Relaxed structures from a DFT study of La on Hf's site in HfSiO4 (I41/amd)

They can include metastable forms and reference structures, such as a clean host or a free molecule. Learned potentials proposed many of the starting structures, and made any amorphous part.

A periodic cell (Hf15LaO64Si16, charge -1), relaxed in r2SCAN:
96
Lattice="6.5812 -6.5812 5.9708 6.5812 6.5812 5.9708 -6.5812 -6.5812 5.9708" pbc="T T T"
O -1.227 -1.646 2.669
O 1.227 -1.645 2.669
Si 0 -1.646 3.731
Hf 3.291 1.646 3.729
O 3.267 -2.863 4.129
O 3.269 -0.429 4.129
O 0.001 -2.874 4.792
O 0.001 -0.42 4.794
Hf 0 -4.927 5.238
Si 3.188 -1.646 5.203
O -4.503 -4.936 5.629
O -2.075 -4.93 5.646
O 2.076 -4.931 5.645
O 4.504 -4.936 5.628
O 2.076 1.638 5.645
O 4.504 1.644 5.628
O 1.965 -1.646 6.257
O 4.309 -1.647 6.344
Si -3.296 -4.931 6.717
Si 3.297 -4.931 6.716
Hf 0 -1.645 6.724
La 6.584 -1.648 6.718
Si 3.296 1.639 6.716
Hf 6.582 4.937 6.708
O 0 -6.147 7.149
O 6.583 -3.917 7.09
O 0.001 -3.721 7.123
O 6.581 0.627 7.089
O 6.581 -6.261 7.176
O 6.581 2.971 7.178
O -3.296 -6.153 7.787
O 3.297 -6.152 7.788
O -3.29 -3.723 7.804
O 3.291 -3.724 7.805
O 3.292 0.431 7.804
O 3.298 2.859 7.788
Hf -3.302 -8.227 8.193
Hf 3.301 -8.228 8.194
Si 6.582 -5.039 8.231
Si 0 -4.925 8.214
Hf 3.281 -1.647 8.222
Si 6.582 1.747 8.23
O -1.231 -8.227 8.565
O 1.231 -8.227 8.565
O -1.216 -1.647 8.628
O 1.216 -1.647 8.628
O 5.285 -1.646 8.817
O 7.878 -1.646 8.818
O 5.364 -4.961 9.304
O 7.799 -4.961 9.305
O -1.228 -4.892 9.272
O 1.229 -4.892 9.271
O 5.363 1.667 9.303
O 7.799 1.667 9.304
Si 0 -8.227 9.626
Hf 3.29 -4.934 9.704
Si 0 -1.646 9.702
Hf 3.287 1.642 9.703
Hf 9.875 1.642 9.7
Si 6.581 -1.647 9.777
O 3.315 -9.444 10.099
O 3.314 -7.01 10.099
O 3.246 -2.874 10.132
O 9.917 -2.874 10.131
O 3.247 -0.418 10.132
O 9.917 -0.418 10.132
O 0 -9.523 10.587
O 0 -6.932 10.586
O -0.001 -2.862 10.775
O 6.581 -2.878 10.838
O -0.001 -0.43 10.775
O 6.581 -0.416 10.838
Hf 0.002 -11.527 11.184
Si 3.394 -8.227 11.173
Hf 0.002 -4.928 11.183
Hf 6.581 -4.948 11.21
Si 3.279 -1.646 11.19
Si 9.884 -1.646 11.19
O 2.077 -4.937 11.6
O 4.506 -4.943 11.616
O 4.617 -8.227 12.226
O 2.272 -8.229 12.313
O 2.075 -1.646 12.28
O 4.502 -1.646 12.255
O 8.661 -1.646 12.255
O 11.088 -1.647 12.28
Si 3.285 -4.943 12.687
Hf 6.581 -1.647 12.686
O 6.583 -6.153 13.094
O 6.582 -3.726 13.12
O 3.29 -6.151 13.774
O 3.284 -3.721 13.758
Hf 3.299 -8.227 14.189
Si 6.581 -4.948 14.184
O 5.354 -4.981 15.243
O 7.809 -4.98 15.243

A periodic cell (Hf15LaO64Si16, charge +1), relaxed in r2SCAN:
96
Lattice="6.5812 -6.5812 5.9708 6.5812 6.5812 5.9708 -6.5812 -6.5812 5.9708" pbc="T T T"
O -1.189 -1.727 2.616
O 1.241 -1.67 2.721
Si -0.025 -1.673 3.738
Hf 3.289 1.626 3.753
O 3.28 -2.842 4.143
O 3.221 -0.422 4.142
O -0.129 -2.87 4.836
O -0.132 -0.452 4.81
Hf -0.01 -4.94 5.239
Si 3.099 -1.633 5.214
O -4.496 -4.936 5.63
O 2.069 -4.858 5.632
O 4.514 -4.89 5.634
O 4.525 1.605 5.641
O -2.076 -4.915 5.65
O 2.083 1.637 5.66
O 1.856 -1.67 6.237
O 4.213 -1.561 6.364
Si -3.295 -4.906 6.727
Si 3.291 -4.886 6.703
Hf -0.097 -1.662 6.699
Si 3.308 1.63 6.728
Hf 6.626 4.915 6.737
La 6.392 -1.76 6.79
O 0.055 -6.158 7.142
O 6.691 -3.958 7.107
O 6.603 0.569 7.055
O 6.606 2.917 7.146
O 6.564 -6.289 7.194
O -0.083 -3.722 7.168
O 3.282 -6.127 7.731
O -3.267 -6.123 7.812
O -3.347 -3.677 7.805
O 3.3 -3.684 7.808
O 3.264 0.435 7.833
O 3.34 2.859 7.783
Hf 3.375 -8.213 8.108
Hf -3.277 -8.208 8.239
Si 0.013 -4.954 8.226
Si 6.584 1.689 8.215
Si 6.61 -5.07 8.253
Hf 3.227 -1.615 8.274
O 1.311 -8.362 8.503
O 1.187 -1.654 8.607
O -1.226 -1.644 8.634
O -1.145 -8.104 8.707
O 7.862 -1.663 8.753
O 5.265 -1.654 8.864
O 7.808 -5.026 9.344
O 1.241 -4.891 9.287
O 5.385 -4.909 9.301
O 5.363 1.627 9.29
O 7.789 1.673 9.305
O -1.17 -5.043 9.353
Si 0.152 -8.426 9.592
Hf 3.323 -4.873 9.679
Si 0.006 -1.649 9.7
Hf 3.285 1.646 9.708
Hf 9.868 1.677 9.707
Si 6.594 -1.656 9.783
O 3.52 -6.951 9.932
O 3.263 -9.417 10.082
O 9.953 -2.869 10.146
O 9.925 -0.412 10.147
O 3.246 -2.842 10.161
O 3.243 -0.409 10.164
O -0.004 -9.598 10.635
O 0.694 -7.132 10.676
O 0.007 -2.861 10.779
O 6.626 -2.88 10.847
O 0.021 -0.463 10.793
O 6.621 -0.424 10.833
Si 3.309 -8.11 10.995
Hf 0.011 -11.605 11.204
Hf 6.577 -4.953 11.222
Hf 0.047 -4.836 11.228
Si 3.31 -1.627 11.236
Si 9.916 -1.64 11.203
O 1.767 -7.669 11.588
O 2.101 -4.895 11.593
O 4.511 -4.944 11.623
O 8.69 -1.642 12.239
O 4.185 -8.196 12.331
O 2.107 -1.639 12.332
O 4.537 -1.633 12.309
O 11.135 -1.644 12.26
Si 3.295 -4.933 12.7
Hf 6.621 -1.65 12.67
O 6.548 -6.18 13.087
O 6.549 -3.732 13.145
O 3.211 -6.165 13.771
O 3.326 -3.717 13.786
Si 6.565 -4.98 14.188
Hf 3.319 -8.204 14.329
O 7.798 -4.998 15.247
O 5.344 -5.033 15.254

A periodic cell (Hf15LaO64Si16, atomic moments summing to 0.9 μB), relaxed in r2SCAN:
96
Lattice="6.5812 -6.5812 5.9708 6.5812 6.5812 5.9708 -6.5812 -6.5812 5.9708" pbc="T T T"
O -1.223 -1.646 2.664
O 1.223 -1.646 2.665
Si -0.001 -1.649 3.731
Hf 3.292 1.647 3.729
O 3.271 -2.863 4.125
O 3.273 -0.428 4.126
O 0 -2.871 4.798
O 0 -0.424 4.798
Hf 0 -4.929 5.243
Si 3.193 -1.646 5.192
O -4.508 -4.935 5.631
O -2.077 -4.928 5.645
O 2.078 -4.928 5.644
O 4.509 -4.935 5.63
O 2.078 1.635 5.643
O 4.508 1.643 5.629
O 1.978 -1.643 6.256
O 4.312 -1.649 6.344
Si -3.297 -4.93 6.717
Si 3.298 -4.93 6.716
Hf 0 -1.646 6.723
La 6.584 -1.647 6.719
Si 3.298 1.638 6.716
Hf 6.582 4.936 6.709
O 0 -6.148 7.149
O 6.581 -3.917 7.09
O 0 -3.717 7.124
O 6.58 0.624 7.089
O 6.582 -6.252 7.177
O 6.582 2.959 7.178
O -3.299 -6.151 7.789
O 3.299 -6.149 7.789
O -3.291 -3.718 7.803
O 3.292 -3.719 7.803
O 3.294 0.427 7.802
O 3.3 2.858 7.788
Hf -3.299 -8.228 8.186
Hf 3.299 -8.228 8.188
Si 6.582 -5.036 8.24
Si 0 -4.924 8.21
Hf 3.273 -1.645 8.236
Si 6.582 1.742 8.24
O -1.231 -8.227 8.567
O 1.231 -8.227 8.566
O -1.215 -1.647 8.628
O 1.215 -1.647 8.627
O 5.291 -1.647 8.811
O 7.872 -1.646 8.812
O 5.364 -4.958 9.307
O 7.799 -4.958 9.308
O -1.226 -4.894 9.274
O 1.226 -4.894 9.273
O 5.363 1.664 9.306
O 7.8 1.663 9.307
Si 0.001 -8.228 9.621
Hf 3.289 -4.933 9.704
Si 0 -1.646 9.702
Hf 3.288 1.642 9.703
Hf 9.875 1.642 9.699
Si 6.581 -1.646 9.784
O 3.312 -9.445 10.095
O 3.309 -7.009 10.095
O 3.249 -2.871 10.13
O 9.915 -2.871 10.13
O 3.249 -0.42 10.13
O 9.915 -0.421 10.13
O 0 -9.517 10.594
O 0 -6.937 10.592
O -0.001 -2.862 10.776
O 6.581 -2.878 10.837
O -0.001 -0.431 10.776
O 6.581 -0.416 10.839
Hf 0.002 -11.536 11.169
Si 3.388 -8.227 11.161
Hf 0.003 -4.919 11.171
Hf 6.581 -4.944 11.218
Si 3.278 -1.646 11.194
Si 9.884 -1.646 11.194
O 2.073 -4.939 11.6
O 4.505 -4.946 11.615
O 4.605 -8.225 12.226
O 2.269 -8.231 12.313
O 2.071 -1.646 12.279
O 4.502 -1.646 12.255
O 8.661 -1.646 12.255
O 11.092 -1.646 12.28
Si 3.284 -4.944 12.687
Hf 6.581 -1.647 12.688
O 6.582 -6.157 13.095
O 6.582 -3.726 13.119
O 3.288 -6.155 13.773
O 3.282 -3.723 13.759
Hf 3.307 -8.225 14.204
Si 6.582 -4.95 14.181
O 5.356 -4.979 15.245
O 7.807 -4.979 15.244

A periodic cell (Hf41LaO168Si42, charge -1), relaxed in r2SCAN:
252
Lattice="-13.1625 0 5.9708 -6.5812 -13.1625 0 3.2906 3.2906 14.927" pbc="T T T"
O -4.29 -8.23 0.383
Si -3.292 -4.938 0.746
O -6.58 -10.518 1.114
O -6.58 -12.887 1.209
O -9.856 -12.737 1.822
O -3.279 -6.144 1.841
O -3.304 -3.717 1.822
Si -6.584 -4.805 2.249
Hf -3.29 -1.645 2.241
Si -6.579 -11.648 2.251
O -1.225 -1.697 2.663
O -5.356 -1.591 2.665
O -7.871 -8.228 2.841
O -5.275 -8.23 2.841
O -7.793 -11.562 3.334
O -11.945 -11.52 3.318
O -7.798 -4.889 3.332
O -5.369 -4.892 3.331
Hf -9.871 -11.517 3.734
Hf -9.876 -4.936 3.732
Hf -3.294 -4.937 3.733
Si -6.578 -1.616 3.734
Si -6.573 -8.228 3.802
O -9.869 -2.861 4.14
O -3.298 -2.864 4.148
O -3.281 -0.428 4.148
O -9.907 -9.457 4.167
O -9.908 -6.996 4.168
O -3.238 -6.998 4.17
O -13.115 -9.449 4.803
O -13.115 -7.006 4.803
O -6.579 -2.841 4.807
O -6.58 -0.413 4.826
O -0.004 -0.449 4.808
O -6.571 -9.456 4.87
O -6.572 -7 4.868
Hf -13.156 -11.51 5.23
Hf -6.579 -11.525 5.233
Si -9.858 -8.227 5.225
Hf -13.16 -4.953 5.221
Hf -6.587 -4.929 5.229
Si -9.871 -1.65 5.225
Si -3.291 -1.645 5.224
O -17.657 -11.53 5.625
O -15.228 -11.509 5.647
O -11.086 -11.528 5.642
O -8.652 -11.513 5.643
O -11.091 -4.926 5.641
O -8.66 -4.936 5.641
O -4.512 -4.938 5.64
O -2.077 -4.926 5.643
O -15.086 -8.23 6.255
O -11.056 -8.229 6.325
O -8.641 -8.228 6.305
O -4.493 -8.228 6.308
O -11.085 -1.671 6.306
O -8.655 -1.647 6.304
O -4.508 -1.641 6.303
O -2.076 -1.648 6.305
Si -16.451 -11.519 6.719
Si -9.869 -11.516 6.718
Hf -13.107 -8.235 6.73
Hf -6.57 -8.228 6.737
Si -9.875 -4.937 6.719
Si -3.297 -4.935 6.716
Hf -13.164 -1.703 6.708
Hf -6.584 -1.64 6.713
O -13.139 -10.307 7.136
O -13.145 -6.171 7.136
O -6.592 -6.149 7.146
O -13.168 -3.753 7.126
O -6.595 -3.715 7.123
O -6.582 0.426 7.138
O 0.002 0.424 7.128
O -6.577 -10.306 7.152
O -16.439 -10.315 7.815
O -9.865 -10.303 7.801
O -9.871 -6.153 7.799
O -3.297 -6.154 7.792
O -9.87 -3.724 7.803
O -3.302 -3.716 7.791
O -9.878 0.42 7.792
O -3.288 0.43 7.794
Si -13.157 -11.522 8.215
Hf -16.423 -8.229 8.226
Hf -9.856 -8.227 8.213
Hf -3.284 -8.23 8.21
Si -13.164 -4.958 8.213
Si -6.595 -4.927 8.208
Hf -9.877 -1.651 8.211
Hf -3.294 -1.642 8.209
Si 0.003 1.635 8.216
O -14.354 -8.236 8.626
O -11.922 -8.235 8.645
O -7.792 -8.227 8.628
O -5.358 -8.231 8.628
O -11.94 -1.697 8.637
O -7.801 -1.649 8.619
O -5.369 -1.643 8.619
O -1.219 -1.643 8.619
O -18.525 -11.565 9.303
O -14.373 -11.522 9.293
O -11.941 -11.519 9.293
O -14.379 -4.943 9.292
O -11.948 -4.946 9.289
O -7.806 -4.927 9.295
O -5.375 -4.924 9.273
O -1.214 1.631 9.293
O 1.219 1.637 9.293
Hf -16.448 -11.518 9.706
Hf -9.868 -11.515 9.701
Si -13.149 -8.235 9.711
Si -6.575 -8.23 9.706
Hf -9.879 -4.934 9.707
Hf -3.302 -4.935 9.685
Si -13.165 -1.673 9.703
Si -6.586 -1.642 9.698
Si -0.003 -1.644 9.699
O -16.398 -9.459 10.143
O -9.857 -9.442 10.118
O -9.862 -7.009 10.117
O -3.293 -7.019 10.113
O -9.868 -2.864 10.121
O -3.295 -2.851 10.111
O -9.868 -0.431 10.111
O -3.292 -0.422 10.099
O -13.157 -9.449 10.79
O -6.589 -9.45 10.778
O -13.16 -7.017 10.787
O -6.576 -7.011 10.777
O -13.166 -2.878 10.793
O -6.584 -2.857 10.777
O -6.593 -0.425 10.775
O 0.01 -0.428 10.777
Si -16.435 -8.228 11.201
Si -9.866 -8.225 11.196
Si -3.289 -8.24 11.191
Hf -13.171 -4.943 11.193
Hf -6.592 -4.932 11.188
Si -9.872 -1.643 11.195
Si -3.293 -1.631 11.189
Hf -6.581 1.641 11.198
Hf 0.002 1.641 11.197
O -17.666 -11.521 11.612
O -15.232 -11.531 11.614
O -11.106 -4.936 11.594
O -8.677 -4.934 11.612
O -4.523 -4.936 11.55
O -2.073 -4.936 11.551
O 2.077 1.641 11.604
O -4.506 1.653 11.605
O -2.074 1.652 11.604
O -4.52 -8.28 12.25
O -4.522 -1.592 12.249
O -2.064 -1.594 12.25
O -15.226 -8.227 12.292
O -11.088 -8.227 12.268
O -8.653 -8.219 12.277
O -11.093 -1.635 12.268
O -8.659 -1.639 12.277
Si -3.298 -4.936 12.621
Hf -13.157 -8.23 12.692
Hf -6.578 -8.228 12.687
Si -9.902 -4.931 12.684
Hf -13.164 -1.651 12.683
Hf -6.582 -1.642 12.684
Hf -0.004 -1.645 12.684
Si -9.869 1.64 12.689
Si -3.289 1.661 12.683
O -13.164 -10.3 13.102
O -6.585 -10.304 13.099
O -13.168 -6.155 13.097
O -6.624 -6.15 13.085
O -13.166 -3.721 13.099
O -6.625 -3.718 13.084
O -6.586 0.433 13.101
O 0.004 0.431 13.098
O -3.295 -6.237 13.579
O -3.295 -3.635 13.578
O -16.45 -10.304 13.764
O -9.872 -10.276 13.753
O -9.927 -6.152 13.754
O -9.929 -3.707 13.752
O -9.874 0.427 13.77
O -3.29 0.454 13.766
Hf -3.289 -8.254 14.166
Hf -9.873 -8.206 14.178
Si -13.181 -4.938 14.173
Si -6.707 -4.934 14.166
Hf -9.878 -1.647 14.179
Hf -3.293 -1.617 14.164
Si -6.583 1.648 14.182
Si 0 1.645 14.18
O -14.376 -8.231 14.598
O -11.948 -8.224 14.591
O -7.803 -8.215 14.601
O -5.375 -8.24 14.577
O -7.807 -1.651 14.598
O -11.952 -1.643 14.587
O -5.379 -1.63 14.576
O -1.206 -1.632 14.578
O -14.399 -4.937 15.237
O -7.948 -4.932 15.202
O -11.979 -4.937 15.267
O -5.577 -4.935 15.302
O -7.799 1.646 15.26
O 1.215 1.624 15.259
O -5.367 1.665 15.259
O -1.215 1.665 15.259
Si -13.16 -8.228 15.675
Si -6.579 -8.225 15.674
Hf -9.923 -4.926 15.682
La -3.288 -4.935 15.67
Si -6.583 -1.643 15.672
Hf -9.87 1.642 15.67
Hf -3.29 1.704 15.665
O -3.293 -2.644 16.04
O -16.45 -9.45 16.072
O -9.875 -9.409 16.081
O -9.891 -6.994 16.091
O -9.895 -2.854 16.085
O -9.878 -0.426 16.086
O -3.292 -0.275 16.135
O -13.171 -2.861 16.747
O -6.574 -0.42 16.745
O -13.151 -9.443 16.753
O -13.166 -7.01 16.75
O -6.59 -7.02 16.767
O -6.592 -2.848 16.766
Si -9.874 -8.206 17.172
Hf -13.173 -4.936 17.161
Hf -6.597 -4.934 17.177
Si -9.878 -1.641 17.166
Hf -6.574 1.649 17.168
O -11.09 -4.932 17.597
O -8.659 -4.932 17.567
O -8.652 1.64 17.575
O -4.511 1.699 17.592
O -15.223 -8.276 18.223
O -11.091 -1.648 18.248
O -8.657 -1.637 18.239
O -11.087 -8.219 18.253
Hf -13.163 -8.23 18.66
Si -9.855 -4.936 18.66
Si -9.869 1.633 18.653
O -13.126 -6.152 19.06
O -13.128 -3.721 19.061
O -6.583 2.86 19.078
O -9.871 0.408 19.724
O -9.87 2.839 19.738
Si -13.035 -4.937 20.142
O -11.941 -1.658 20.57

A periodic cell (Hf41LaO168Si42, charge +1), relaxed in r2SCAN:
252
Lattice="-13.1625 0 5.9708 -6.5812 -13.1625 0 3.2906 3.2906 14.927" pbc="T T T"
Si -3.294 -4.95 0.743
O -6.533 -10.563 1.13
O -6.6 -12.909 1.196
O -9.878 -12.73 1.824
O -3.362 -6.175 1.831
O -3.293 -3.735 1.825
Si -6.586 -4.851 2.225
Hf -3.293 -1.645 2.231
Si -6.584 -11.693 2.267
O -1.229 -1.707 2.652
O -5.364 -1.61 2.658
O -5.297 -8.227 2.794
O -7.898 -8.231 2.886
O -7.805 -11.571 3.333
O -11.961 -11.491 3.325
O -7.802 -4.924 3.307
O -5.379 -4.908 3.317
Hf -9.884 -11.519 3.737
Hf -9.878 -4.936 3.73
Hf -3.311 -4.917 3.732
Si -6.584 -1.632 3.733
Si -6.574 -8.227 3.82
O -9.871 -2.866 4.139
O -3.311 -2.862 4.138
O -3.298 -0.428 4.137
O -9.943 -9.455 4.174
O -9.939 -7.002 4.173
O -3.237 -7.01 4.194
O -13.238 -9.438 4.831
O -13.247 -7.038 4.813
O -6.588 -2.853 4.81
O -0.014 -0.457 4.799
O -6.592 -0.422 4.819
O -6.553 -9.46 4.87
O -6.557 -7.001 4.877
Hf -13.181 -11.53 5.23
Hf -6.591 -11.532 5.24
Si -9.897 -8.229 5.236
Hf -13.17 -4.961 5.21
Hf -6.591 -4.928 5.234
Si -9.872 -1.65 5.221
Si -3.303 -1.643 5.216
O -17.67 -11.537 5.609
O -15.251 -11.479 5.648
O -11.11 -11.523 5.647
O -8.672 -11.514 5.638
O -11.103 -4.942 5.641
O -8.663 -4.94 5.633
O -4.514 -4.939 5.627
O -2.08 -4.927 5.63
O -15.554 -8.199 6.349
O -11.124 -8.23 6.313
O -8.677 -8.229 6.311
O -4.501 -8.232 6.329
O -11.088 -1.669 6.299
O -2.086 -1.65 6.29
O -8.659 -1.642 6.306
O -4.516 -1.638 6.299
Si -16.478 -11.488 6.718
Si -9.887 -11.516 6.719
Hf -13.156 -8.247 6.704
Si -9.879 -4.94 6.713
Si -3.298 -4.938 6.703
Hf -13.165 -1.735 6.704
Hf -6.586 -1.645 6.719
Hf -6.585 -8.227 6.751
O -13.19 -10.298 7.135
O -6.597 -10.299 7.149
O -13.189 -6.203 7.125
O -13.176 -3.779 7.115
O -6.577 -3.717 7.137
O -6.595 0.43 7.131
O -0.004 0.434 7.113
O -6.578 -6.147 7.159
O -16.553 -10.252 7.79
O -9.883 -10.301 7.799
O -9.877 -6.157 7.792
O -3.304 -6.152 7.79
O -9.869 -3.725 7.793
O -3.31 -3.721 7.782
O -3.302 0.431 7.8
O -9.883 0.454 7.795
Si -13.178 -11.52 8.213
Hf -9.867 -8.229 8.217
Hf -3.291 -8.24 8.224
Si -13.179 -4.984 8.201
Si -6.578 -4.928 8.227
Hf -9.875 -1.647 8.2
Hf -3.295 -1.639 8.196
Si -0.007 1.639 8.21
Hf -16.397 -8.216 8.371
O -14.359 -8.246 8.605
O -11.943 -8.246 8.611
O -7.799 -8.212 8.633
O -5.369 -8.232 8.63
O -11.943 -1.7 8.623
O -5.364 -1.651 8.618
O -7.797 -1.641 8.626
O -1.227 -1.603 8.584
O -18.537 -11.605 9.32
O -14.399 -11.516 9.284
O -11.96 -11.517 9.289
O -14.4 -4.97 9.273
O -11.959 -4.965 9.268
O -7.794 -4.927 9.305
O -5.364 -4.926 9.32
O -1.224 1.63 9.288
O 1.213 1.642 9.284
Hf -3.287 -4.937 9.646
Hf -16.469 -11.541 9.714
Si -13.142 -8.245 9.7
Si -6.581 -8.216 9.711
Hf -9.877 -4.937 9.689
Si -13.168 -1.678 9.69
Si -6.576 -1.647 9.7
Si -0.008 -1.615 9.655
Hf -3.298 1.642 9.698
O -9.868 -9.444 10.111
O -9.874 -7.012 10.106
O -3.335 -7.019 10.13
O -9.862 -2.867 10.106
O -3.25 -2.872 10.105
O -9.866 -0.437 10.101
O -3.328 -0.436 10.126
O -16.396 -9.45 10.164
O -13.169 -9.456 10.777
O -6.6 -9.439 10.779
O -13.168 -7.027 10.763
O -6.559 -7 10.79
O -13.169 -2.887 10.768
O -6.569 -2.86 10.784
O -6.555 -0.436 10.789
O 0.008 -0.415 10.758
Si -3.304 -8.263 11.188
Si -16.437 -8.231 11.246
Si -9.869 -8.225 11.189
Hf -13.171 -4.948 11.164
Hf -6.592 -4.926 11.209
Si -9.868 -1.651 11.184
Si -3.277 -1.663 11.192
Hf -6.586 1.639 11.196
Hf 0.001 1.662 11.183
O -2.007 -5.078 11.464
O -17.668 -11.521 11.608
O -15.235 -11.545 11.608
O -11.1 -4.934 11.569
O -8.665 -4.942 11.603
O 2.074 1.627 11.593
O -4.51 1.663 11.605
O -2.074 1.66 11.601
O -4.454 -4.827 11.686
O -4.522 -8.31 12.262
O -15.224 -8.229 12.311
O -11.091 -8.232 12.258
O -8.655 -8.213 12.27
O -4.458 -1.741 12.324
O -11.089 -1.639 12.251
O -8.653 -1.64 12.266
O -2.053 -1.595 12.26
Si -3.155 -5.146 12.57
Hf 0.023 -1.592 12.633
Hf -13.154 -8.239 12.686
Hf -6.583 -8.227 12.69
Si -9.9 -4.93 12.664
Hf -13.167 -1.643 12.657
Hf -6.584 -1.648 12.688
Si -9.871 1.637 12.686
Si -3.29 1.695 12.672
O -13.168 -10.311 13.093
O -6.588 -10.291 13.1
O -13.159 -6.16 13.056
O -6.613 -6.144 13.095
O -13.159 -3.713 13.059
O -6.663 -3.718 13.086
O -6.564 0.42 13.102
O 0.009 0.45 13.082
O -3.289 -6.317 13.622
O -2.595 -3.849 13.645
O -9.928 -6.15 13.736
O -9.918 -3.71 13.735
O -16.449 -10.308 13.76
O -9.868 -10.263 13.759
O -9.873 0.423 13.765
O -3.293 0.483 13.763
Si -13.177 -4.936 14.111
Hf -3.294 -8.345 14.18
Hf -9.873 -8.198 14.172
Si -6.74 -4.928 14.165
Hf -9.877 -1.649 14.163
Hf -3.257 -1.493 14.198
Si -6.577 1.641 14.178
Si -0.003 1.655 14.176
O -1.521 -4.378 14.55
O -14.38 -8.229 14.6
O -11.948 -8.241 14.574
O -7.803 -8.204 14.597
O -5.37 -8.235 14.594
O -7.793 -1.659 14.587
O -5.357 -1.655 14.587
O -11.95 -1.619 14.556
O -1.193 -1.595 14.558
O -7.955 -4.956 15.222
O -14.392 -4.937 15.174
O -11.972 -4.938 15.203
O -5.607 -4.864 15.3
O -7.795 1.638 15.254
O 1.211 1.62 15.254
O -5.36 1.661 15.255
O -1.221 1.658 15.254
Si -13.155 -8.242 15.664
Si -6.586 -8.218 15.677
Hf -9.927 -4.934 15.653
Si -6.578 -1.653 15.671
Hf -9.87 1.631 15.658
Hf -3.292 1.721 15.682
La -3.437 -5.044 15.755
O -3.278 -2.68 15.987
O -16.455 -9.46 16.062
O -9.874 -9.409 16.09
O -9.895 -6.997 16.077
O -9.899 -2.867 16.074
O -9.856 -0.438 16.07
O -3.288 -0.312 16.101
O -13.151 -9.453 16.748
O -13.138 -7.019 16.728
O -13.193 -2.85 16.663
O -6.572 -0.43 16.742
O -6.58 -7.002 16.763
O -6.61 -2.856 16.771
Hf -13.125 -4.931 17.033
Si -9.866 -1.65 17.149
Si -9.884 -8.198 17.171
Hf -6.651 -4.926 17.213
Hf -6.579 1.64 17.161
O -11.093 -4.986 17.533
O -8.683 -4.937 17.602
O -8.653 1.618 17.567
O -4.511 1.677 17.584
O -15.232 -8.293 18.214
O -8.661 -1.672 18.241
O -11.083 -1.62 18.224
O -11.098 -8.221 18.252
Hf -13.172 -8.24 18.646
Si -9.914 -4.954 18.65
Si -9.871 1.598 18.638
O -12.95 -3.667 18.869
O -13.198 -6.131 19.02
O -6.582 2.859 19.071
O -9.875 0.382 19.718
O -9.869 2.797 19.731
Si -13.138 -4.827 19.941
O -11.946 -1.679 20.564

A periodic cell (Hf15LaO64Si16, charge +1), relaxed in HSE06:
96
Lattice="6.5812 -6.5812 5.9708 6.5812 6.5812 5.9708 -6.5812 -6.5812 5.9708" pbc="T T T"
O -1.182 -1.726 2.619
O 1.236 -1.671 2.72
Si -0.023 -1.673 3.739
Hf 3.292 1.629 3.755
O 3.277 -2.836 4.144
O 3.221 -0.426 4.142
O -0.128 -2.866 4.835
O -0.132 -0.459 4.81
Hf -0.008 -4.942 5.243
Si 3.1 -1.632 5.215
O -4.492 -4.931 5.633
O 2.074 -4.857 5.634
O 4.51 -4.886 5.638
O 4.523 1.601 5.645
O -2.082 -4.911 5.652
O 2.09 1.638 5.662
O 1.862 -1.668 6.237
O 4.215 -1.561 6.356
Si -3.296 -4.904 6.727
Si 3.291 -4.884 6.704
Hf -0.099 -1.663 6.701
Si 3.31 1.63 6.728
Hf 6.627 4.913 6.733
La 6.391 -1.752 6.79
O 0.055 -6.155 7.145
O 6.69 -3.956 7.115
O 6.606 0.567 7.06
O 6.605 2.908 7.146
O 6.564 -6.28 7.194
O -0.082 -3.727 7.168
O 3.283 -6.118 7.732
O -3.267 -6.116 7.81
O -3.35 -3.68 7.804
O 3.301 -3.685 7.806
O 3.264 0.438 7.829
O 3.343 2.854 7.78
Hf 3.373 -8.213 8.106
Hf -3.273 -8.207 8.238
Si 0.012 -4.955 8.226
Si 6.584 1.684 8.216
Si 6.61 -5.069 8.254
Hf 3.224 -1.613 8.274
O 1.308 -8.371 8.508
O 1.181 -1.657 8.611
O -1.223 -1.646 8.636
O -1.138 -8.106 8.711
O 7.855 -1.662 8.752
O 5.269 -1.656 8.864
O -1.167 -5.043 9.348
O 7.803 -5.029 9.344
O 1.235 -4.894 9.286
O 5.39 -4.911 9.302
O 5.369 1.625 9.289
O 7.784 1.673 9.304
Si 0.154 -8.43 9.595
Hf 3.32 -4.873 9.677
Si 0.003 -1.65 9.7
Hf 3.285 1.648 9.705
Hf 9.868 1.677 9.708
Si 6.593 -1.657 9.779
O 3.518 -6.954 9.935
O 3.264 -9.409 10.081
O 9.953 -2.865 10.15
O 3.247 -2.836 10.165
O 3.244 -0.412 10.167
O 9.925 -0.414 10.15
O -0.008 -9.591 10.641
O 0.718 -7.151 10.68
O 0.006 -2.859 10.775
O 6.625 -2.874 10.843
O 0.023 -0.467 10.789
O 6.62 -0.432 10.83
Si 3.304 -8.109 10.995
Hf 0.01 -11.606 11.201
Hf 6.579 -4.954 11.227
Hf 0.045 -4.837 11.224
Si 3.31 -1.625 11.237
Si 9.917 -1.639 11.203
O 1.75 -7.679 11.556
O 2.105 -4.897 11.597
O 4.506 -4.947 11.625
O 8.697 -1.64 12.238
O 4.173 -8.194 12.328
O 2.111 -1.637 12.33
O 4.532 -1.631 12.308
O 11.133 -1.642 12.258
Si 3.295 -4.933 12.7
Hf 6.621 -1.652 12.676
O 6.55 -6.179 13.091
O 6.547 -3.739 13.145
O 3.21 -6.158 13.77
O 3.327 -3.72 13.783
Si 6.566 -4.98 14.187
Hf 3.32 -8.202 14.333
O 7.793 -4.994 15.245
O 5.349 -5.03 15.25
